Relaxed structures: HgAl2S4

In HgAl2S4, every S atom was replaced by Se or Te. Each began in the structure of HgAl2S4, and the atoms and the lattice relaxed within its symmetry.

HgAl2Se4 (I-4), held on the lattice of HgAl2S4, relaxed in LDA (GPAW):
{"group": "I-4", "cell": {"a": 5.435, "c": 10.134}, "sites": [["Al", "2b", 0, 0, 0.5], ["Al", "2d", 0, 0.5, 0.75], ["Hg", "2a", 0, 0, 0], ["Se", "8g", 0.2074, 0.7443, 0.3525]]}
